Relaxed structures: GeC

In GeC, a fraction x of the Ge atoms was replaced by Si. Every composition used one cell of 12 atoms with 6 of these sites, and the atoms and the lattice relaxed.

GeC (P-6m2), relaxed in PBEsol (VASP):
{"group": "P-6m2", "cell": {"a": 3.2, "c": 5.509}, "sites": [["C", "2h", "1/3", "2/3", 0.356], ["Ge", "2i", "2/3", "1/3", 0.2222]]}

SiGeC2 (P31m), relaxed in PBEsol (VASP):
{"group": "P31m", "cell": {"a": 5.42, "c": 5.431}, "sites": [["C", "3c", 0, 0.6585, 0.3514], ["C", "3c", 0, 0.674, 0.645], ["Ge", "1a", 0, 0, 0.2041], ["Ge", "2b", "1/3", "2/3", 0.7899], ["Si", "1a", 0, 0, 0.7609], ["Si", "2b", "1/3", "2/3", 0.233]]}

Si5GeC6 (P31m), relaxed in PBEsol (VASP):
{"group": "P31m", "cell": {"a": 5.349, "c": 5.382}, "sites": [["C", "3c", 0, 0.6571, 0.6477], ["C", "3c", 0, 0.6651, 0.3484], ["Ge", "1a", 0, 0, 0.7905], ["Si", "1a", 0, 0, 0.2334], ["Si", "2b", "1/3", "2/3", 0.2191], ["Si", "2b", "1/3", "2/3", 0.7748]]}
